Relaxed structures: ZnGe2SnO5

In ZnGe2SnO5, every Zn atom was replaced by Mg or Cd. Each began in the structure of ZnGe2SnO5, and the atoms and the lattice relaxed within its symmetry.

CdGe2SnO5 (P3m1), held on the lattice of ZnGe2SnO5, relaxed in rVV10 (doubtful):
{"group": "P3m1", "cell": {"a": 3.243, "c": 14.888}, "sites": [["Cd", "1a", 0, 0, 0.6279], ["Ge", "1b", "1/3", "2/3", 0.8574], ["Ge", "1c", "2/3", "1/3", 0.096], ["O", "1a", 0, 0, 0.0318], ["O", "1b", "1/3", "2/3", 0.2717], ["O", "1b", "1/3", "2/3", 0.5668], ["O", "1c", "2/3", "1/3", 0.4099], ["O", "1c", "2/3", "1/3", 0.7928], ["Sn", "1a", 0, 0, 0.3457]]}
